Relaxed structures: CdAsP

In CdAsP, a fraction x of the Cd atoms was replaced by Zn. Every composition used one cell of 12 atoms with 4 of these sites, and the atoms and the lattice relaxed.

CdAsP (I212121), relaxed in HSE06 (our DFT code):
{"group": "I2_12_12_1", "cell": {"a": 4.593, "b": 7.673, "c": 8.145}, "sites": [["As", "4b", 0.25, 0.0605, 0], ["Cd", "4a", 0.1358, 0.5, 0.25], ["P", "4c", 0, 0.25, 0.8282]]}

CdAsP (started in I212121), relaxed in GAM (VASP):
{"group": "C2", "cell": {"a": 9.144, "b": 8.421, "c": 4.727, "beta": 121.12}, "sites": [["As", "4c", 0.1823, 0.25, 0.9322], ["Cd", "4c", 0.2499, 0, 0.6061], ["P", "2a", 0, 0.0868, 0], ["P", "2b", 0, 0.4133, 0.5]]}

CdAsP (started in I212121), relaxed in r2SCAN+rVV10 (our DFT code):
{"group": "C2", "cell": {"a": 8.811, "b": 8.14, "c": 4.582, "beta": 121.32}, "sites": [["As", "4c", 0.1955, 0.25, 0.9455], ["Cd", "4c", 0.2499, 0.5, 0.3833], ["P", "2a", 0, 0.0786, 0], ["P", "2b", 0, 0.4214, 0.5]]}

ZnCd3As4P4 (P1), relaxed in PBEsol (our DFT code):
12
Lattice="-2.2399 3.6519 3.9324 2.2398 -3.7658 4.0383 6.721 3.7667 -4.0384" pbc="T T T"
Cd 5.08 3.729 -2.052
As 3.335 4.074 -0.063
P 4.508 5.52 1.339
Cd 6.164 3.613 1.936
Cd 1.592 3.754 1.947
Zn 2.865 -0.017 1.997
P 0.02 1.818 2.55
P 4.416 1.758 2.552
As 1.182 0.321 3.91
As 3.335 3.296 3.93
As -1.057 3.262 4.022
P 2.168 1.859 5.355

ZnCd3As4P4 (P1), relaxed in r2SCAN (our DFT code):
12
Lattice="-2.2622 3.6952 3.9773 2.2618 -3.8151 4.0885 6.7898 3.8171 -4.0889" pbc="T T T"
Cd 5.131 3.783 -2.081
As 3.373 4.154 -0.067
P 4.55 5.593 1.329
Zn 2.899 -0.022 2.022
Cd 6.221 3.666 1.959
Cd 1.611 3.791 1.965
P 0.017 1.842 2.602
P 4.46 1.774 2.601
As 1.193 0.354 3.955
As 3.371 3.302 3.974
As -1.068 3.274 4.07
P 2.192 1.878 5.398

ZnCd3As4P4 (P1), relaxed in r2SCAN+rVV10 (our DFT code):
12
Lattice="-2.2546 3.6533 3.9645 2.2546 -3.7679 4.0718 6.7662 3.7693 -4.0718" pbc="T T T"
Cd 5.108 3.734 -2.07
As 3.36 4.081 -0.064
P 4.536 5.525 1.328
Zn 2.881 -0.02 2.014
Cd 6.207 3.617 1.951
Cd 1.611 3.754 1.963
P 0.018 1.821 2.591
P 4.443 1.756 2.592
As 1.19 0.328 3.941
As 3.359 3.29 3.962
As -1.063 3.26 4.055
P 2.181 1.859 5.381

ZnCd3As4P4 (P1), relaxed in LDA (CP2K):
12
Lattice="-2.2308 3.6323 3.8963 2.2309 -3.746 4.0017 6.6944 3.7471 -4.0015" pbc="T T T"
Cd 5.054 3.708 -2.032
As 3.321 4.047 -0.062
P 4.494 5.491 1.331
Cd 6.149 3.588 1.914
Cd 1.59 3.74 1.933
Zn 2.852 -0.016 1.979
P 4.394 1.747 2.525
P 0.021 1.807 2.519
As 1.178 0.314 3.873
As 3.32 3.284 3.895
As -1.052 3.249 3.983
P 2.153 1.852 5.311

ZnCdAs2P2 (P1), relaxed in HSE06 (our DFT code):
12
Lattice="-2.2254 3.8319 4.0738 2.2251 -3.6195 3.8778 6.678 3.6206 -3.8783" pbc="T T T"
Cd 5.053 3.674 -1.89
As 3.304 4.123 0.178
P 4.496 5.569 1.552
Cd 2.827 0.054 1.988
Zn 1.61 3.779 2.086
Zn 6.062 3.78 2.085
P 0.043 1.99 2.619
P 4.495 1.99 2.619
As -1.148 3.436 3.994
As 3.303 3.436 3.994
As 1.077 0.503 4.056
P 2.269 1.949 5.43

ZnCdAs2P2 (P1), relaxed in PBEsol (our DFT code):
12
Lattice="-2.1996 3.7603 4.0374 2.2001 -3.553 3.8446 6.5976 3.5517 -3.8441" pbc="T T T"
Cd 4.986 3.605 -1.875
As 3.259 3.994 0.181
P 4.446 5.462 1.556
Cd 2.788 0.052 1.97
Zn 1.593 3.707 2.067
Zn 5.992 3.707 2.067
P 0.048 1.953 2.579
P 4.447 1.953 2.58
As 1.061 0.442 4.025
As -1.139 3.422 3.954
As 3.26 3.422 3.954
P 2.248 1.91 5.401

ZnCdAs2P2 (P1), relaxed in r2SCAN (our DFT code):
12
Lattice="-2.2212 3.8116 4.0871 2.2216 -3.5938 3.8846 6.6629 3.5929 -3.8843" pbc="T T T"
Cd 5.038 3.648 -1.892
As 3.289 4.076 0.188
P 4.493 5.53 1.559
Cd 2.818 0.055 1.992
Zn 1.606 3.756 2.094
Zn 6.048 3.756 2.094
P 0.052 1.983 2.631
P 4.494 1.983 2.631
As -1.153 3.438 4.001
As 3.289 3.437 4.001
As 1.068 0.483 4.072
P 2.273 1.937 5.443

ZnCdAs2P2 (P1), relaxed in GAM (VASP):
12
Lattice="-2.2875 3.9185 4.2247 2.2879 -3.6647 3.9874 6.8606 3.6631 -3.9871" pbc="T T T"
Cd 5.229 3.727 -1.934
As 3.398 4.246 0.211
P 4.627 5.663 1.562
Cd 2.943 0.063 2.053
Zn 1.587 3.855 2.172
Zn 6.161 3.854 2.172
P 0.054 2.045 2.782
P 4.628 2.044 2.782
As -1.175 3.464 4.133
As 3.399 3.463 4.134
As 1.111 0.582 4.198
P 2.341 1.999 5.549

ZnCdAs2P2 (P1), relaxed in r2SCAN+rVV10 (our DFT code):
12
Lattice="-2.213 3.7658 4.0704 2.2133 -3.5574 3.8751 6.638 3.5565 -3.8748" pbc="T T T"
Cd 5.013 3.609 -1.889
As 3.276 4.008 0.183
P 4.477 5.469 1.549
Cd 2.801 0.052 1.986
Zn 1.606 3.713 2.084
Zn 6.031 3.712 2.084
P 0.052 1.958 2.62
P 4.478 1.957 2.62
As -1.149 3.419 3.985
As 3.276 3.418 3.986
As 1.064 0.451 4.058
P 2.265 1.912 5.424

ZnCdAs2P2 (P1), relaxed in LDA (CP2K):
12
Lattice="-2.1898 3.7454 3.9967 2.1903 -3.5379 3.8048 6.5681 3.5366 -3.8044" pbc="T T T"
Cd 4.959 3.59 -1.855
As 3.245 3.975 0.179
P 4.429 5.437 1.549
Cd 2.77 0.053 1.949
Zn 1.585 3.692 2.046
Zn 5.964 3.692 2.046
P 0.05 1.948 2.546
P 4.43 1.948 2.546
As -1.134 3.411 3.914
As 3.245 3.41 3.914
As 1.056 0.438 3.984
P 2.24 1.9 5.354

Zn3CdAs4P4 (P1), relaxed in PBEsol (our DFT code):
12
Lattice="-2.1671 3.5539 3.8419 2.1673 -3.6484 3.9297 6.5028 3.6493 -3.9294" pbc="T T T"
Zn 4.975 3.562 -1.983
As 3.319 3.889 -0.124
P 4.363 5.368 1.341
Zn 2.725 0.038 1.941
Cd 1.596 3.59 1.896
Zn 5.897 3.567 1.902
P -0.065 1.715 2.442
P 4.35 1.769 2.455
As -1.105 3.249 3.846
As 1.058 0.272 3.884
As 3.315 3.253 3.921
P 2.088 1.813 5.287

Zn3CdAs4P4 (P1), relaxed in r2SCAN (our DFT code):
12
Lattice="-2.1869 3.5964 3.8834 2.1872 -3.6959 3.9757 6.5656 3.6987 -3.9754" pbc="T T T"
Zn 5.02 3.619 -2.009
As 3.351 3.974 -0.127
P 4.399 5.44 1.336
Cd 1.609 3.629 1.913
Zn 5.947 3.618 1.925
Zn 2.762 0.028 1.965
P -0.065 1.73 2.49
P 4.39 1.793 2.5
As 1.072 0.304 3.927
As -1.113 3.253 3.888
As 3.348 3.263 3.962
P 2.112 1.833 5.323

Zn3CdAs4P4 (P1), relaxed in r2SCAN+rVV10 (our DFT code):
12
Lattice="-2.178 3.5638 3.8716 2.1782 -3.6586 3.96 6.5385 3.6612 -3.9599" pbc="T T T"
Zn 4.996 3.578 -1.998
As 3.338 3.915 -0.124
P 4.383 5.387 1.334
Cd 1.608 3.597 1.91
Zn 5.929 3.583 1.919
Zn 2.743 0.033 1.957
P -0.066 1.716 2.479
P 4.372 1.777 2.491
As 1.067 0.283 3.913
As -1.109 3.244 3.875
As 3.336 3.253 3.951
P 2.1 1.818 5.307

Zn3CdAs4P4 (P1), relaxed in LDA (CP2K):
12
Lattice="-2.1563 3.5398 3.7995 2.1563 -3.635 3.8871 6.4705 3.636 -3.8872" pbc="T T T"
Zn 4.954 3.546 -1.961
As 3.304 3.874 -0.121
P 4.344 5.348 1.337
Zn 2.713 0.04 1.919
Cd 1.588 3.577 1.875
Zn 5.866 3.551 1.88
P -0.069 1.707 2.404
P 4.33 1.76 2.418
As 1.051 0.27 3.84
As -1.1 3.237 3.804
As 3.3 3.241 3.877
P 2.073 1.808 5.237

ZnAsP (C2), relaxed in HSE06 (our DFT code):
{"group": "C2", "cell": {"a": 8.423, "b": 7.745, "c": 4.315, "beta": 120.8}, "sites": [["As", "4c", 0.2046, 0.75, 0.9545], ["P", "2a", 0, 0.5675, 0], ["P", "2b", 0, 0.9324, 0.5], ["Zn", "4c", 0.2499, 0.5, 0.6118]]}

ZnAsP (C2), relaxed in PBEsol (our DFT code):
{"group": "C2", "cell": {"a": 8.277, "b": 7.672, "c": 4.257, "beta": 120.92}, "sites": [["As", "4c", 0.2121, 0.25, 0.962], ["P", "2a", 0, 0.0649, 0], ["P", "2b", 0, 0.4349, 0.5], ["Zn", "4c", 0.2499, 0.5001, 0.3874]]}

ZnAsP (C2), relaxed in r2SCAN (our DFT code):
{"group": "C2", "cell": {"a": 8.377, "b": 7.755, "c": 4.296, "beta": 120.84}, "sites": [["As", "4c", 0.2072, 0.25, 0.9572], ["P", "2a", 0, 0.0674, 0], ["P", "2b", 0, 0.4324, 0.5], ["Zn", "4c", 0.2499, 0.5001, 0.3887]]}

ZnAsP (C2), relaxed in r2SCAN+rVV10 (our DFT code):
{"group": "C2", "cell": {"a": 8.313, "b": 7.729, "c": 4.278, "beta": 120.96}, "sites": [["As", "4c", 0.2099, 0.25, 0.9598], ["P", "2a", 0, 0.0673, 0], ["P", "2b", 0, 0.4326, 0.5], ["Zn", "4c", 0.2499, 0.5001, 0.3875]]}

ZnAsP (C2), relaxed in LDA (CP2K):
{"group": "C2", "cell": {"a": 8.245, "b": 7.584, "c": 4.233, "beta": 120.87}, "sites": [["As", "4c", 0.2119, 0.25, 0.9619], ["P", "2a", 0, 0.0633, 0], ["P", "2b", 0, 0.4364, 0.5], ["Zn", "4c", 0.2499, 0.5001, 0.3884]]}
